Relaxed structures: Zr2WVC4

The outermost plane of Zr on both faces of a (11-20) film of Zr2WVC4 was replaced by Nb, Hf or Ta. The film has 40 atoms in its cell. They relaxed, at the in-plane lattice that an earlier step gave it.

A (11-20) film of Zr2WVC4, about 8 Å thick, relaxed in PBEsol:
40
Lattice="10.331 -0.0002 0 -0.9687 5.3934 0 0 0 19.3273" pbc="T T F"
C 0.406 4.71 6.42
Zr 2.441 1.349 6.464
Zr 9.68 2.705 6.482
C 3.557 3.579 6.498
C 8.55 0.449 6.633
C 6.171 2.022 6.569
W 5.341 0.116 6.866
V 6.915 3.926 6.94
C 0.919 2.024 7.883
W 4.697 2.763 7.986
Zr 1.869 4.083 7.975
Zr 9.313 5.361 8.012
C 3.854 0.761 8.054
V 7.591 1.222 8.112
C 8.295 3.27 8.084
C 5.645 4.727 8.21
W 5.243 0.184 9.664
C 8.779 0.632 9.664
Zr 2.402 1.406 9.664
C 6.119 2.058 9.664
Zr 9.784 2.659 9.664
C 3.413 3.455 9.664
V 6.907 3.921 9.664
C 0.428 4.719 9.664
C 5.645 4.727 11.118
V 7.591 1.222 11.215
C 8.295 3.27 11.243
C 3.854 0.761 11.273
W 4.697 2.763 11.341
Zr 9.313 5.361 11.315
C 0.919 2.024 11.445
Zr 1.869 4.083 11.352
V 6.915 3.926 12.387
W 5.341 0.116 12.461
C 8.55 0.449 12.694
C 6.171 2.022 12.758
Zr 9.68 2.705 12.846
C 3.557 3.579 12.83
Zr 2.441 1.349 12.864
C 0.406 4.71 12.908

A (11-20) film of Zr2WVC4, about 8 Å thick, relaxed in r2SCAN:
40
Lattice="10.331 -0.0002 0 -0.9687 5.3934 0 0 0 19.3273" pbc="T T F"
Zr 2.451 1.34 6.419
Zr 9.69 2.706 6.429
C 0.408 4.708 6.382
C 6.161 2.019 6.537
C 3.548 3.577 6.468
C 8.57 0.458 6.6
W 5.327 0.125 6.839
V 6.916 3.907 6.907
C 0.921 2.021 7.854
C 3.859 0.768 8.042
V 7.609 1.199 8.046
W 4.694 2.783 7.951
C 8.292 3.259 8.049
Zr 1.863 4.076 7.959
Zr 9.319 5.358 7.995
C 5.639 4.737 8.179
W 5.256 0.223 9.664
C 8.778 0.627 9.664
Zr 2.407 1.407 9.664
C 6.102 2.068 9.664
Zr 9.764 2.652 9.664
C 3.408 3.449 9.664
V 6.879 3.946 9.664
C 0.429 4.715 9.664
C 5.639 4.737 11.148
C 3.859 0.768 11.285
V 7.609 1.199 11.281
C 8.292 3.259 11.279
Zr 9.319 5.358 11.332
W 4.694 2.783 11.376
Zr 1.863 4.076 11.368
C 0.921 2.021 11.473
V 6.916 3.907 12.42
W 5.327 0.125 12.489
C 8.57 0.458 12.727
C 6.161 2.019 12.791
Zr 2.451 1.34 12.908
Zr 9.69 2.706 12.898
C 3.548 3.577 12.859
C 0.408 4.708 12.945

A (11-20) film of Zr2WVC4, about 8 Å thick, with Nb for the outermost Zr, relaxed in PBEsol (doubtful: the cells may differ in a second way, such as a distortion that only some of them made, so their differences needn't come from the stated change):
40
Lattice="10.331 -0.0002 0 -0.9687 5.3934 0 0 0 19.4882" pbc="T T F"
C 0.48 4.839 6.48
Nb 2.301 1.248 6.649
C 3.575 3.612 6.578
C 8.698 0.626 6.672
C 6.148 2.044 6.677
Nb 9.619 2.53 6.729
W 5.332 0.206 6.937
V 6.926 4.004 6.984
C 0.898 1.996 8.003
W 4.635 2.817 8.003
C 3.833 0.783 8.099
Zr 1.868 4.067 8.057
Zr 9.29 5.304 8.107
V 7.529 1.295 8.216
C 8.294 3.25 8.162
C 5.693 4.716 8.267
W 5.348 0.02 9.744
C 8.758 0.581 9.744
Zr 2.389 1.381 9.744
C 6.14 2.018 9.744
Zr 9.795 2.62 9.744
C 3.408 3.43 9.744
V 7.015 3.762 9.744
C 0.467 4.682 9.744
C 5.693 4.716 11.221
V 7.529 1.295 11.272
C 8.294 3.25 11.327
C 3.833 0.783 11.389
Zr 1.868 4.067 11.431
Zr 9.29 5.304 11.381
C 0.898 1.996 11.485
W 4.635 2.817 11.485
V 6.926 4.004 12.504
W 5.332 0.206 12.551
C 8.698 0.626 12.816
Nb 2.301 1.248 12.839
C 6.148 2.044 12.811
Nb 9.619 2.53 12.76
C 3.575 3.612 12.91
C 0.48 4.839 13.008

A (11-20) film of Zr2WVC4, about 8 Å thick, with Nb for the outermost Zr, relaxed in r2SCAN (doubtful: the cells may differ in a second way, such as a distortion that only some of them made, so their differences needn't come from the stated change):
40
Lattice="10.331 -0.0002 0 -0.9687 5.3934 0 0 0 19.4882" pbc="T T F"
C 0.489 4.86 6.442
C 8.709 0.618 6.632
Nb 2.271 1.258 6.585
C 6.148 2.06 6.643
C 3.563 3.606 6.555
Nb 9.589 2.498 6.678
W 5.328 0.243 6.909
V 6.932 3.989 6.953
C 0.897 1.999 7.969
W 4.615 2.85 7.952
Zr 1.855 4.08 8.033
C 3.828 0.806 8.055
C 8.295 3.239 8.142
Zr 9.287 5.3 8.095
V 7.52 1.282 8.193
C 5.706 4.704 8.238
C 8.782 0.57 9.744
Zr 2.409 1.39 9.744
C 6.169 1.988 9.744
Zr 9.79 2.609 9.744
C 3.417 3.436 9.744
V 7.032 3.718 9.744
C 0.478 4.685 9.744
W 4.446 5.383 9.744
C 5.706 4.704 11.25
V 7.52 1.282 11.296
C 8.295 3.239 11.346
C 3.828 0.806 11.433
Zr 9.287 5.3 11.393
C 0.897 1.999 11.519
W 4.615 2.85 11.536
Zr 1.855 4.08 11.456
V 6.932 3.989 12.536
W 5.328 0.243 12.579
C 6.148 2.06 12.845
Nb 9.589 2.498 12.811
C 8.709 0.618 12.856
Nb 2.271 1.258 12.904
C 3.563 3.606 12.933
C 0.489 4.86 13.046

A (11-20) film of Zr2WVC4, about 8 Å thick, with Hf for the outermost Zr, relaxed in PBEsol:
40
Lattice="10.331 -0.0002 0 -0.9687 5.3934 0 0 0 19.4882" pbc="T T F"
C 0.414 4.714 6.496
Hf 2.43 1.341 6.575
Hf 9.691 2.694 6.597
C 3.547 3.552 6.581
C 8.578 0.492 6.708
C 6.162 2.019 6.656
W 5.329 0.12 6.941
V 6.917 3.931 7.008
C 0.918 2.021 7.96
C 3.85 0.765 8.134
W 4.695 2.776 8.073
Zr 1.867 4.081 8.057
Zr 9.311 5.354 8.093
V 7.59 1.219 8.176
C 8.296 3.267 8.155
C 5.648 4.731 8.279
W 5.255 0.179 9.744
C 8.781 0.627 9.744
Zr 2.401 1.401 9.744
C 6.119 2.057 9.744
Zr 9.775 2.655 9.744
C 3.405 3.45 9.744
V 6.91 3.928 9.744
C 0.431 4.715 9.744
C 5.648 4.731 11.21
V 7.59 1.219 11.312
C 8.296 3.267 11.333
C 3.85 0.765 11.355
W 4.695 2.776 11.416
Zr 1.867 4.081 11.431
Zr 9.311 5.354 11.396
C 0.918 2.021 11.529
W 5.329 0.12 12.547
V 6.917 3.931 12.48
C 8.578 0.492 12.78
C 6.162 2.019 12.832
Hf 2.43 1.341 12.913
Hf 9.691 2.694 12.891
C 3.547 3.552 12.907
C 0.414 4.714 12.992

A (11-20) film of Zr2WVC4, about 8 Å thick, with Hf for the outermost Zr, relaxed in r2SCAN:
40
Lattice="10.331 -0.0002 0 -0.9687 5.3934 0 0 0 19.4882" pbc="T T F"
Hf 2.444 1.333 6.541
Hf 9.709 2.694 6.549
C 3.534 3.55 6.548
C 0.416 4.713 6.461
C 6.151 2.015 6.625
C 8.605 0.518 6.668
W 5.312 0.116 6.912
V 6.915 3.894 6.966
C 0.922 2.017 7.929
W 4.698 2.789 8.042
Zr 1.862 4.073 8.045
C 3.854 0.77 8.123
V 7.612 1.199 8.09
C 8.295 3.255 8.112
Zr 9.313 5.349 8.074
C 5.641 4.743 8.246
W 5.26 0.238 9.744
C 8.776 0.622 9.744
Zr 2.403 1.401 9.744
C 6.095 2.076 9.744
Zr 9.75 2.646 9.744
C 3.404 3.445 9.744
V 6.871 3.972 9.744
C 0.431 4.711 9.744
C 5.641 4.743 11.242
C 3.854 0.77 11.365
V 7.612 1.199 11.398
W 4.698 2.789 11.446
C 8.295 3.255 11.376
Zr 1.862 4.073 11.444
Zr 9.313 5.349 11.414
C 0.922 2.017 11.559
V 6.915 3.894 12.522
W 5.312 0.116 12.576
C 8.605 0.518 12.82
Hf 2.444 1.333 12.947
C 6.151 2.015 12.863
Hf 9.709 2.694 12.94
C 3.534 3.55 12.94
C 0.416 4.713 13.027

A (11-20) film of Zr2WVC4, about 8 Å thick, with Ta for the outermost Zr, relaxed in PBEsol (doubtful: the cells may differ in a second way, such as a distortion that only some of them made, so their differences needn't come from the stated change):
40
Lattice="10.331 -0.0002 0 -0.9687 5.3934 0 0 0 19.4882" pbc="T T F"
C 0.412 4.72 6.489
C 8.762 0.843 6.641
C 3.456 3.402 6.567
Ta 2.442 1.379 6.722
C 6.144 1.935 6.666
Ta 9.794 2.732 6.717
W 5.294 0.029 6.92
V 6.857 3.75 6.925
V 7.623 1.24 8.042
C 0.926 2.028 8.024
C 3.831 0.756 8.14
W 4.724 2.715 8.092
C 8.299 3.262 8.093
Zr 1.885 4.096 8.09
Zr 9.283 5.354 8.083
C 5.643 4.728 8.239
W 5.173 0.248 9.744
C 8.743 0.616 9.744
Zr 2.359 1.403 9.744
C 6.108 2.067 9.744
Zr 9.765 2.656 9.744
C 3.416 3.462 9.744
V 6.837 4.049 9.744
C 0.404 4.731 9.744
C 5.643 4.728 11.249
C 3.831 0.756 11.348
V 7.623 1.24 11.446
W 4.724 2.715 11.396
C 8.299 3.262 11.395
Zr 1.885 4.096 11.399
Zr 9.283 5.354 11.405
C 0.926 2.028 11.464
W 5.294 0.029 12.568
V 6.857 3.75 12.563
C 8.762 0.843 12.847
Ta 2.442 1.379 12.766
C 6.144 1.935 12.822
Ta 9.794 2.732 12.771
C 3.456 3.402 12.921
C 0.412 4.72 12.999

A (11-20) film of Zr2WVC4, about 8 Å thick, with Ta for the outermost Zr, relaxed in r2SCAN (doubtful: the cells may differ in a second way, such as a distortion that only some of them made, so their differences needn't come from the stated change):
40
Lattice="10.331 -0.0002 0 -0.9687 5.3934 0 0 0 19.4882" pbc="T T F"
C 3.445 3.393 6.536
C 0.399 4.686 6.451
C 8.769 0.829 6.595
C 6.14 1.926 6.631
Ta 2.466 1.403 6.688
Ta 9.821 2.728 6.661
W 5.286 0.036 6.89
V 6.857 3.739 6.884
V 7.644 1.224 7.973
C 0.931 2.024 7.995
C 8.316 3.244 8.033
C 3.833 0.765 8.125
W 4.733 2.725 8.057
Zr 1.883 4.101 8.077
Zr 9.289 5.341 8.061
C 5.634 4.742 8.215
W 5.165 0.296 9.744
C 8.738 0.612 9.744
Zr 2.358 1.413 9.744
C 6.085 2.095 9.744
Zr 9.746 2.646 9.744
C 3.402 3.472 9.744
V 6.775 4.094 9.744
C 0.398 4.729 9.744
C 5.634 4.742 11.273
C 3.833 0.765 11.363
W 4.733 2.725 11.431
Zr 1.883 4.101 11.411
Zr 9.289 5.341 11.428
V 7.644 1.224 11.516
C 0.931 2.024 11.493
C 8.316 3.244 11.455
W 5.286 0.036 12.598
V 6.857 3.739 12.605
Ta 2.466 1.403 12.801
Ta 9.821 2.728 12.827
C 8.769 0.829 12.893
C 6.14 1.926 12.857
C 3.445 3.393 12.953
C 0.399 4.686 13.037
